Relaxed structures: MoWSSe3

In MoWSSe3, one Se atom in 12 (site 3 of 3) was replaced by As or Br. All runs used one cell of 24 atoms, in which the atoms and the lattice relaxed.

As substituting for Se (site 3 of 3) in MoWSSe3 (P3m1), 1 in 12, relaxed in PBE+D3(BJ) (GPAW):
{"group": "P3m1", "cell": {"a": 6.498, "c": 12.416}, "sites": [["As", "1a", 0, 0, 0.1098], ["Mo", "1b", "1/3", "2/3", 0.2447], ["Mo", "3d", 0.333, 0.1665, 0.2453], ["S", "1b", "1/3", "2/3", 0.8821], ["S", "3d", 0.3311, 0.1655, 0.8823], ["Se", "1a", 0, 0, 0.3804], ["Se", "1b", "1/3", "2/3", 0.6222], ["Se", "3d", 0.0019, 0.5009, 0.3809], ["Se", "3d", 0.334, 0.167, 0.6216], ["Se", "3d", 0.5004, 0.0007, 0.1107], ["W", "1a", 0, 0, 0.7588], ["W", "3d", 0.5002, 0.0003, 0.76]]}

Br substituting for Se (site 3 of 3) in MoWSSe3 (P3m1), 1 in 12, spin-polarized, relaxed in PBE+D3(BJ) (GPAW):
{"group": "P3m1", "cell": {"a": 6.476, "c": 12.605}, "sites": [["Br", "1a", 0, 0, 0.1051], ["Mo", "1b", "1/3", "2/3", 0.2488], ["Mo", "3d", 0.3352, 0.1676, 0.2484], ["S", "1b", "1/3", "2/3", 0.879], ["S", "3d", 0.3337, 0.1669, 0.8788], ["Se", "1a", 0, 0, 0.3821], ["Se", "1b", "1/3", "2/3", 0.6211], ["Se", "3d", 0.001, 0.5005, 0.1137], ["Se", "3d", 0.3332, 0.1666, 0.6212], ["Se", "3d", 0.5011, 0.0023, 0.3829], ["W", "1a", 0, 0, 0.7573], ["W", "3d", 0.0003, 0.5001, 0.7572]]}
